Relaxed structures: CsAuF6

Biaxial strain was applied to CsAuF6 in the (0001) plane. Positive strain is tensile. Indices refer to the conventional cell of the ordered crystal (R-3m). The atoms and the rest of the lattice relaxed, so that the only stress is the imposed one.

CsAuF6 (R-3m), relaxed in PBEsol+D3(BJ) (GPAW):
{"group": "R-3m", "cell": {"a": 7.937, "c": 7.827}, "sites": [["Au", "3b", 0, 0, 0.5], ["Cs", "3a", 0, 0, 0], ["F", "18h", 0.1062, 0.5531, 0.3138]]}

CsAuF6 (R-3m), relaxed in r2SCAN+SOC (our DFT code):
{"group": "R-3m", "cell": {"a": 8.029, "c": 7.98}, "sites": [["Au", "3b", 0, 0, 0.5], ["Cs", "3a", 0, 0, 0], ["F", "18h", 0.1108, 0.2215, 0.6414]]}

CsAuF6 (R-3m), relaxed in SCAN+rVV10 (VASP):
{"group": "R-3m", "cell": {"a": 7.867, "c": 7.79}, "sites": [["Au", "3b", 0, 0, 0.5], ["Cs", "3a", 0, 0, 0], ["F", "18h", 0.1072, 0.5536, 0.3114]]}

CsAuF6 (R-3m), relaxed in PBE0-1/3+SOC (our DFT code):
{"group": "R-3m", "cell": {"a": 8.154, "c": 8.172}, "sites": [["Au", "3b", 0, 0, 0.5], ["Cs", "3a", 0, 0, 0], ["F", "18h", 0.1077, 0.2154, 0.6361]]}

CsAuF6 (R-3m), -1% biaxial strain in the (0001) plane, relaxed in HSE06 (our DFT code):
{"group": "R-3m", "cell": {"a": 8.101, "c": 8.231}, "sites": [["Au", "3b", 0, 0, 0.5], ["Cs", "3a", 0, 0, 0], ["F", "18h", 0.1089, 0.2177, 0.6361]]}

CsAuF6 (R-3m), -1% biaxial strain in the (0001) plane, relaxed in PBEsol (our DFT code):
{"group": "R-3m", "cell": {"a": 7.99, "c": 8.018}, "sites": [["Au", "3b", 0, 0, 0.5], ["Cs", "3a", 0, 0, 0], ["F", "18h", 0.1111, 0.2221, 0.6416]]}

CsAuF6 (R-3m), -1% biaxial strain in the (0001) plane, relaxed in r2SCAN (our DFT code):
{"group": "R-3m", "cell": {"a": 7.95, "c": 8.006}, "sites": [["Au", "3b", 0, 0, 0.5], ["Cs", "3a", 0, 0, 0], ["F", "18h", 0.11, 0.555, 0.308]]}

CsAuF6 (R-3m), -1% biaxial strain in the (0001) plane, relaxed in PBEsol+D3(BJ) (GPAW):
{"group": "R-3m", "cell": {"a": 7.857, "c": 7.855}, "sites": [["Au", "3b", 0, 0, 0.5], ["Cs", "3a", 0, 0, 0], ["F", "18h", 0.1045, 0.5522, 0.3138]]}

CsAuF6 (R-3m), -1% biaxial strain in the (0001) plane, relaxed in r2SCAN+SOC (our DFT code):
{"group": "R-3m", "cell": {"a": 7.948, "c": 8.009}, "sites": [["Au", "3b", 0, 0, 0.5], ["Cs", "3a", 0, 0, 0], ["F", "18h", 0.1099, 0.555, 0.3079]]}

CsAuF6 (R-3m), -1% biaxial strain in the (0001) plane, relaxed in SCAN+rVV10 (VASP):
{"group": "R-3m", "cell": {"a": 7.788, "c": 7.818}, "sites": [["Au", "3b", 0, 0, 0.5], ["Cs", "3a", 0, 0, 0], ["F", "18h", 0.1056, 0.5528, 0.3114]]}

CsAuF6 (R-3m), -1% biaxial strain in the (0001) plane, relaxed in PBE0-1/3+SOC (our DFT code):
{"group": "R-3m", "cell": {"a": 8.071, "c": 8.213}, "sites": [["Au", "3b", 0, 0, 0.5], ["Cs", "3a", 0, 0, 0], ["F", "18h", 0.1087, 0.2174, 0.6356]]}

CsAuF6 (R-3m), -0.5% biaxial strain in the (0001) plane, relaxed in HSE06 (our DFT code):
{"group": "R-3m", "cell": {"a": 8.142, "c": 8.211}, "sites": [["Au", "3b", 0, 0, 0.5], ["Cs", "3a", 0, 0, 0], ["F", "18h", 0.1084, 0.2168, 0.6364]]}

CsAuF6 (R-3m), -0.5% biaxial strain in the (0001) plane, relaxed in PBEsol (our DFT code):
{"group": "R-3m", "cell": {"a": 8.03, "c": 8.0}, "sites": [["Au", "3b", 0, 0, 0.5], ["Cs", "3a", 0, 0, 0], ["F", "18h", 0.1106, 0.2211, 0.6419]]}

CsAuF6 (R-3m), -0.5% biaxial strain in the (0001) plane, relaxed in r2SCAN (our DFT code):
{"group": "R-3m", "cell": {"a": 7.99, "c": 7.992}, "sites": [["Au", "3b", 0, 0, 0.5], ["Cs", "3a", 0, 0, 0], ["F", "18h", 0.1109, 0.5554, 0.3081]]}

CsAuF6 (R-3m), -0.5% biaxial strain in the (0001) plane, relaxed in PBEsol+D3(BJ) (GPAW):
{"group": "R-3m", "cell": {"a": 7.896, "c": 7.841}, "sites": [["Au", "3b", 0, 0, 0.5], ["Cs", "3a", 0, 0, 0], ["F", "18h", 0.1053, 0.5527, 0.3138]]}

CsAuF6 (R-3m), -0.5% biaxial strain in the (0001) plane, relaxed in r2SCAN+SOC (our DFT code):
{"group": "R-3m", "cell": {"a": 7.988, "c": 7.995}, "sites": [["Au", "3b", 0, 0, 0.5], ["Cs", "3a", 0, 0, 0], ["F", "18h", 0.1108, 0.5554, 0.308]]}

CsAuF6 (R-3m), -0.5% biaxial strain in the (0001) plane, relaxed in SCAN+rVV10 (VASP):
{"group": "R-3m", "cell": {"a": 7.827, "c": 7.804}, "sites": [["Au", "3b", 0, 0, 0.5], ["Cs", "3a", 0, 0, 0], ["F", "18h", 0.1064, 0.5532, 0.3114]]}

CsAuF6 (R-3m), -0.5% biaxial strain in the (0001) plane, relaxed in PBE0-1/3+SOC (our DFT code):
{"group": "R-3m", "cell": {"a": 8.112, "c": 8.192}, "sites": [["Au", "3b", 0, 0, 0.5], ["Cs", "3a", 0, 0, 0], ["F", "18h", 0.1082, 0.2164, 0.6358]]}

CsAuF6 (R-3m), +0.5% biaxial strain in the (0001) plane, relaxed in HSE06 (our DFT code):
{"group": "R-3m", "cell": {"a": 8.224, "c": 8.173}, "sites": [["Au", "3b", 0, 0, 0.5], ["Cs", "3a", 0, 0, 0], ["F", "18h", 0.1074, 0.2148, 0.6369]]}

CsAuF6 (R-3m), +0.5% biaxial strain in the (0001) plane, relaxed in PBEsol (our DFT code):
{"group": "R-3m", "cell": {"a": 8.111, "c": 7.967}, "sites": [["Au", "3b", 0, 0, 0.5], ["Cs", "3a", 0, 0, 0], ["F", "18h", 0.1096, 0.2192, 0.6423]]}

CsAuF6 (R-3m), +0.5% biaxial strain in the (0001) plane, relaxed in r2SCAN (our DFT code):
{"group": "R-3m", "cell": {"a": 8.071, "c": 7.965}, "sites": [["Au", "3b", 0, 0, 0.5], ["Cs", "3a", 0, 0, 0], ["F", "18h", 0.1103, 0.2206, 0.6416]]}

CsAuF6 (R-3m), +0.5% biaxial strain in the (0001) plane, relaxed in PBEsol+D3(BJ) (GPAW):
{"group": "R-3m", "cell": {"a": 7.976, "c": 7.813}, "sites": [["Au", "3b", 0, 0, 0.5], ["Cs", "3a", 0, 0, 0], ["F", "18h", 0.1071, 0.5535, 0.314]]}

CsAuF6 (R-3m), +0.5% biaxial strain in the (0001) plane, relaxed in r2SCAN+SOC (our DFT code):
{"group": "R-3m", "cell": {"a": 8.069, "c": 7.968}, "sites": [["Au", "3b", 0, 0, 0.5], ["Cs", "3a", 0, 0, 0], ["F", "18h", 0.1103, 0.2206, 0.6415]]}

CsAuF6 (R-3m), +0.5% biaxial strain in the (0001) plane, relaxed in SCAN+rVV10 (VASP):
{"group": "R-3m", "cell": {"a": 7.906, "c": 7.779}, "sites": [["Au", "3b", 0, 0, 0.5], ["Cs", "3a", 0, 0, 0], ["F", "18h", 0.108, 0.554, 0.3114]]}

CsAuF6 (R-3m), +0.5% biaxial strain in the (0001) plane, relaxed in PBE0-1/3+SOC (our DFT code):
{"group": "R-3m", "cell": {"a": 8.194, "c": 8.153}, "sites": [["Au", "3b", 0, 0, 0.5], ["Cs", "3a", 0, 0, 0], ["F", "18h", 0.1072, 0.2144, 0.6364]]}

CsAuF6 (R-3m), +1% biaxial strain in the (0001) plane, relaxed in HSE06 (our DFT code):
{"group": "R-3m", "cell": {"a": 8.265, "c": 8.156}, "sites": [["Au", "3b", 0, 0, 0.5], ["Cs", "3a", 0, 0, 0], ["F", "18h", 0.1069, 0.2138, 0.6372]]}

CsAuF6 (R-3m), +1% biaxial strain in the (0001) plane, relaxed in PBEsol (our DFT code):
{"group": "R-3m", "cell": {"a": 8.151, "c": 7.952}, "sites": [["Au", "3b", 0, 0, 0.5], ["Cs", "3a", 0, 0, 0], ["F", "18h", 0.1091, 0.2182, 0.6424]]}

CsAuF6 (R-3m), +1% biaxial strain in the (0001) plane, relaxed in r2SCAN (our DFT code):
{"group": "R-3m", "cell": {"a": 8.111, "c": 7.952}, "sites": [["Au", "3b", 0, 0, 0.5], ["Cs", "3a", 0, 0, 0], ["F", "18h", 0.1098, 0.2197, 0.6417]]}

CsAuF6 (R-3m), +1% biaxial strain in the (0001) plane, relaxed in PBEsol+D3(BJ) (GPAW):
{"group": "R-3m", "cell": {"a": 8.015, "c": 7.803}, "sites": [["Au", "3b", 0, 0, 0.5], ["Cs", "3a", 0, 0, 0], ["F", "18h", 0.108, 0.554, 0.3139]]}

CsAuF6 (R-3m), +1% biaxial strain in the (0001) plane, relaxed in r2SCAN+SOC (our DFT code):
{"group": "R-3m", "cell": {"a": 8.109, "c": 7.956}, "sites": [["Au", "3b", 0, 0, 0.5], ["Cs", "3a", 0, 0, 0], ["F", "18h", 0.1099, 0.2197, 0.6416]]}

CsAuF6 (R-3m), +1% biaxial strain in the (0001) plane, relaxed in SCAN+rVV10 (VASP):
{"group": "R-3m", "cell": {"a": 7.945, "c": 7.768}, "sites": [["Au", "3b", 0, 0, 0.5], ["Cs", "3a", 0, 0, 0], ["F", "18h", 0.1089, 0.5544, 0.3114]]}

CsAuF6 (R-3m), +1% biaxial strain in the (0001) plane, relaxed in PBE0-1/3+SOC (our DFT code):
{"group": "R-3m", "cell": {"a": 8.234, "c": 8.136}, "sites": [["Au", "3b", 0, 0, 0.5], ["Cs", "3a", 0, 0, 0], ["F", "18h", 0.1067, 0.2135, 0.6366]]}

CsAuF6 (R-3m), +1% biaxial strain in the (0001) plane, other dimensions held, relaxed in HSE06 (our DFT code):
{"group": "R-3m", "cell": {"a": 8.265, "c": 8.189}, "sites": [["Au", "3b", 0, 0, 0.5], ["Cs", "3a", 0, 0, 0], ["F", "18h", 0.1069, 0.2138, 0.6367]]}

CsAuF6 (R-3m), +1% biaxial strain in the (0001) plane, other dimensions held, relaxed in PBEsol (our DFT code):
{"group": "R-3m", "cell": {"a": 8.151, "c": 7.983}, "sites": [["Au", "3b", 0, 0, 0.5], ["Cs", "3a", 0, 0, 0], ["F", "18h", 0.1091, 0.2182, 0.642]]}

CsAuF6 (R-3m), +1% biaxial strain in the (0001) plane, other dimensions held, relaxed in r2SCAN (our DFT code):
{"group": "R-3m", "cell": {"a": 8.111, "c": 7.977}, "sites": [["Au", "3b", 0, 0, 0.5], ["Cs", "3a", 0, 0, 0], ["F", "18h", 0.1098, 0.2196, 0.6414]]}

CsAuF6 (R-3m), +1% biaxial strain in the (0001) plane, other dimensions held, relaxed in PBEsol+D3(BJ) (GPAW):
{"group": "R-3m", "cell": {"a": 8.015, "c": 7.828}, "sites": [["Au", "3b", 0, 0, 0.5], ["Cs", "3a", 0, 0, 0], ["F", "18h", 0.1082, 0.5541, 0.3138]]}

CsAuF6 (R-3m), +1% biaxial strain in the (0001) plane, other dimensions held, relaxed in r2SCAN+SOC (our DFT code):
{"group": "R-3m", "cell": {"a": 8.109, "c": 7.982}, "sites": [["Au", "3b", 0, 0, 0.5], ["Cs", "3a", 0, 0, 0], ["F", "18h", 0.1098, 0.2196, 0.6413]]}

CsAuF6 (R-3m), +1% biaxial strain in the (0001) plane, other dimensions held, relaxed in SCAN+rVV10 (VASP):
{"group": "R-3m", "cell": {"a": 7.945, "c": 7.789}, "sites": [["Au", "3b", 0, 0, 0.5], ["Cs", "3a", 0, 0, 0], ["F", "18h", 0.109, 0.5545, 0.3111]]}

CsAuF6 (R-3m), +1% biaxial strain in the (0001) plane, other dimensions held, relaxed in PBE0-1/3+SOC (our DFT code):
{"group": "R-3m", "cell": {"a": 8.234, "c": 8.172}, "sites": [["Au", "3b", 0, 0, 0.5], ["Cs", "3a", 0, 0, 0], ["F", "18h", 0.1067, 0.2134, 0.6361]]}
